Hexagonal NdNi4B from first principles

The starting structure is Materials Project mp-8048.

VASP relaxed the atoms and the lattice in PBE, with PBE PAW potentials (B, Ni_pv, Nd_3), a 520 eV cutoff, Gaussian smearing of 0.1 eV and 6×6×4 k-points along the computed cell's own vectors. The spins are collinear and spin–orbit coupling is left out, so no moment has an orbital part. An atom's moment is the part within a sphere round it, so the atoms' moments needn't add up to the cell's.

Computing times, on virtual CPUs of a shared server
Method | k-points | Work | Runs | Total CPU time
PBE (VASP) | 6×6×4 | 1 cell of 12 atoms, relaxed | 6 | 8.7 h
A total includes any relaxation, mostly from another method's geometry, and further runs for band edges, spin states, other properties or references, whose cells and meshes can differ.

The 4f electrons of Nd are frozen in the core, as in Nd³⁺, so no computed moment includes theirs. By Hund's rules the free ion has 3.27 μB, from spin and orbit together, and a crystal's field can lower that. The PBE formation energy is against the pure elements, each relaxed by the same method, and has no fitted corrections. In a test on known compounds, such values lay typically 0.05 eV per atom from measured enthalpies, and over 0.18 in one case of ten. It doesn't show whether the crystal is stable against other compounds.

The crystal is hexagonal (P6/mmm). Its 12-atom cell in fractional coordinates:
a, b, c = 5.049, 5.049, 6.978 Å; α, β, γ = 90°, 90°, 120°
B 0.6667 0.3333 0.5
B 0.3333 0.6667 0.5
Ni 0.3333 0.6667 0
Ni 0.6667 0.3333 0
Ni 0.5 0 0.2935
Ni 0.5 0.5 0.2935
Ni 0 0.5 0.2935
Ni 0.5 0 0.7065
Ni 0.5 0.5 0.7065
Ni 0 0.5 0.7065
Nd 0 0 0.5
Nd 0 0 0

Spin moments in μB, without the 4f electrons of Nd, in the same order of atoms:
PBE: 0.00 0.00 0.00 0.00 0.00 0.00 0.00 0.00 0.00 0.00 0.00 0.00

Property | Method and value
Net spin moment of the 12-atom cell, without the 4f electrons of Nd | PBE gives 0.00 μB
Formation energy | PBE gives −0.425 eV/atom
Volume | PBE gives 12.84 Å³ per atom

In PBE the state given has no atom with a moment of 0.1 μB or more, and no gap or one of under 0.1 eV. Its spins started with sizes of 1.5 μB on Ni. The crystal was first relaxed from a start with parallel spins, and two other patterns of signs were then tried at that geometry. Both ended with much the same moments as the first. An order that wasn't tried may lie lower. The relaxation kept the symmetry of the atoms and their starting spins. Any distortions of under 0.02 Å were then averaged out.

The measured lattice constant a is 5.043 Å (Crystallography Open Database entry 1511256, 1982), while PBE gives 5.049 Å. The measured lattice constant c is 6.941 Å (Crystallography Open Database entry 1511256, 1982), while PBE gives 6.978 Å.